Relaxed structures: Si5C4Ge

In Si5C4Ge, one C atom in 12 (site 3 of 4) was replaced by B, N or As. All runs used one cell of 30 atoms, in which the atoms and the lattice relaxed.

Si5C4Ge (Cm), relaxed in r2SCAN (VASP):
{"group": "Cm", "cell": {"a": 10.775, "b": 3.163, "c": 8.008, "beta": 119.08}, "sites": [["C", "2a", 0.111, 0.5, 0.4098], ["C", "2a", 0.1911, 0, 0.7766], ["C", "2a", 0.407, 0, 0.6248], ["C", "2a", 0.4907, 0.5, 0.9928], ["Ge", "2a", 0.306, 0.5, 0.207], ["Si", "2a", 0.0319, 0, 0.257], ["Si", "2a", 0.0945, 0.5, 0.64], ["Si", "2a", 0.166, 0, 0.9935], ["Si", "2a", 0.3084, 0.5, 0.4936], ["Si", "2a", 0.3934, 0, 0.8548]]}

B substituting for C (site 3 of 4) in Si5C4Ge (Cm), 1 in 12, relaxed in r2SCAN (VASP):
30
Lattice="5.4305 -4.7426 0.0171 5.4305 4.7426 0.0171 -3.9274 0 7.0254" pbc="T T T"
C 5.502 -1.589 0.038
C 0.075 0 0.044
C 5.502 1.589 0.038
Si 3.61 -1.56 0.098
Si 9.053 0 0.068
Si 3.61 1.56 0.098
Si 6.008 -3.153 1.037
Si 6.031 0 1.031
Si 6.008 3.153 1.037
C 2.443 -1.59 1.579
C 7.937 0 1.575
C 2.443 1.59 1.579
Si 2.99 -3.164 2.54
Si 2.99 3.164 2.54
Si 2.948 0 2.561
C 4.967 -3.184 2.655
B 4.938 0 2.664
C 4.967 3.184 2.655
Si 5.548 -1.61 3.584
Si 0.077 0 3.567
Si 5.548 1.61 3.584
C 1.932 -3.148 4.163
C 1.865 0 4.176
C 1.932 3.148 4.163
Si 2.183 -1.581 5.232
Si 7.592 0 5.246
Si 2.183 1.581 5.232
Ge 4.439 -1.609 5.595
Ge -1.027 0 5.578
Ge 4.439 1.609 5.595

B substituting for C (site 3 of 4) in Si5C4Ge (Cm), 1 in 12, relaxed in PBEsol (VASP):
30
Lattice="5.427 -4.7337 0.0146 5.427 4.7337 0.0146 -3.9281 0 7.0251" pbc="T T T"
C 5.508 -1.584 0.034
C 0.081 0 0.042
C 5.508 1.584 0.034
Si 3.616 -1.548 0.116
Si 9.05 0 0.072
Si 3.616 1.548 0.116
Si 6.008 -3.147 1.03
Si 6.038 0 1.023
Si 6.008 3.147 1.03
C 2.434 -1.587 1.587
C 7.928 0 1.576
C 2.434 1.587 1.587
Si 2.989 -3.159 2.542
Si 2.989 3.159 2.542
C 4.958 -3.178 2.641
Si 2.939 0 2.567
B 4.926 0 2.649
C 4.958 3.178 2.641
Si 5.545 -1.609 3.568
Si 0.075 0 3.556
Si 5.545 1.609 3.568
C 1.929 -3.143 4.159
C 1.86 0 4.177
C 1.929 3.143 4.159
Si 2.171 -1.579 5.23
Si 7.568 0 5.24
Si 2.171 1.579 5.23
Ge 4.437 -1.615 5.591
Ge -1.034 0 5.572
Ge 4.437 1.615 5.591

N substituting for C (site 3 of 4) in Si5C4Ge (Cm), 1 in 12, relaxed in r2SCAN (VASP):
30
Lattice="5.3897 -4.7382 -0.0039 5.3897 4.7382 -0.0039 -3.9251 0 6.9723" pbc="T T T"
Si 3.576 -1.594 0.031
C 0.071 0 0.049
Si 8.963 0 0.038
Si 3.576 1.594 0.031
C 5.462 -1.576 0.066
C 5.462 1.576 0.066
Si 5.974 -3.166 1.011
Si 6.005 0 0.983
Si 5.974 3.166 1.011
C 2.468 -1.577 1.556
C 7.839 0 1.553
C 2.468 1.577 1.556
Si 2.965 -3.16 2.511
Si 2.899 0 2.512
Si 2.965 3.16 2.511
C 4.922 -3.148 2.608
N 4.971 0 2.597
C 4.922 3.148 2.608
Si 5.471 -1.588 3.528
Si 0.071 0 3.533
Si 5.471 1.588 3.528
C 1.869 -3.168 4.108
C 1.868 0 4.124
C 1.869 3.168 4.108
Si 2.112 -1.582 5.185
Si 7.523 0 5.177
Si 2.112 1.582 5.185
Ge 4.353 -1.564 5.508
Ge -1.021 0 5.535
Ge 4.353 1.564 5.508

N substituting for C (site 3 of 4) in Si5C4Ge (Cm), 1 in 12, relaxed in PBEsol (VASP):
30
Lattice="5.3995 -4.6781 -0.0002 5.3995 4.6781 -0.0002 -3.9274 0 7.0089" pbc="T T T"
C 0.082 0 0.044
Si 3.595 -1.588 0.07
C 5.477 -1.558 0.064
Si 9 0 0.089
Si 3.595 1.588 0.07
C 5.477 1.558 0.064
Si 5.999 -3.126 1.023
Si 6.025 0 0.993
Si 5.999 3.126 1.023
C 2.469 -1.557 1.573
C 7.848 0 1.573
C 2.469 1.557 1.573
Si 2.977 -3.12 2.541
Si 2.921 0 2.548
Si 2.977 3.12 2.541
C 4.93 -3.108 2.612
N 4.979 0 2.601
C 4.93 3.108 2.612
Si 5.491 -1.563 3.53
Si 0.078 0 3.536
Si 5.491 1.563 3.53
C 1.874 -3.129 4.131
C 1.867 0 4.147
C 1.874 3.129 4.131
Si 2.088 -1.563 5.215
Si 7.523 0 5.214
Si 2.088 1.563 5.215
Ge 4.351 -1.533 5.516
Ge 4.351 1.533 5.516
Ge -1.023 0 5.55

As substituting for C (site 3 of 4) in Si5C4Ge (Cm), 1 in 12, relaxed in r2SCAN (VASP):
30
Lattice="5.4924 -4.8624 0.0017 5.4924 4.8624 0.0017 -3.9923 0 7.0399" pbc="T T T"
C 5.558 -1.636 0.003
C 0.093 0 0.044
C 5.558 1.636 0.003
Si 3.623 -1.588 0.05
Si 3.623 1.588 0.05
Si 6.271 0 0.759
Si 6.059 -3.231 1
Si 6.059 3.231 1
C 8.062 0 1.529
C 2.441 -1.637 1.564
C 2.441 1.637 1.564
Si 3.015 -3.243 2.519
Si 2.69 0 2.518
Si 3.015 3.243 2.519
C 5.01 -3.284 2.633
C 5.01 3.284 2.633
As 4.995 0 2.675
Si 0.01 0 3.584
Si 5.664 -1.899 3.737
Si 5.664 1.899 3.737
C 1.983 -3.216 4.166
C 1.83 0 4.195
C 1.983 3.216 4.166
Si 2.222 -1.614 5.226
Si 7.683 0 5.232
Si 2.222 1.614 5.226
Ge -1.063 0 5.61
Ge 4.471 -1.641 5.658
Ge 4.471 1.641 5.658
Si 5.202 0 7.035

As substituting for C (site 3 of 4) in Si5C4Ge (Cm), 1 in 12, relaxed in PBEsol (VASP):
30
Lattice="5.5049 -4.8025 0.0093 5.5049 4.8025 0.0093 -3.9916 0 7.0584" pbc="T T T"
C 0.103 0 0.037
Si 9.232 0 0.043
Si 3.657 -1.539 0.104
Si 3.657 1.539 0.104
Si 6.317 0 0.759
Si 6.081 -3.189 1.008
Si 6.081 3.189 1.008
C 2.438 -1.621 1.58
C 8.087 0 1.555
C 2.438 1.621 1.58
Si 3.033 -3.202 2.538
Si 2.684 0 2.544
Si 3.033 3.202 2.538
C 5.019 -3.239 2.63
C 5.019 3.239 2.63
As 5 0 2.669
Si 0.015 0 3.573
Si 5.689 -1.881 3.75
Si 5.689 1.881 3.75
C 1.994 -3.179 4.179
C 1.827 0 4.219
C 1.994 3.179 4.179
Si 2.217 -1.595 5.245
Si 2.217 1.595 5.245
Si 7.676 0 5.254
Ge -1.078 0 5.597
Ge 4.48 -1.638 5.68
Ge 4.48 1.638 5.68
C 1.589 -1.614 7.063
C 1.589 1.614 7.063
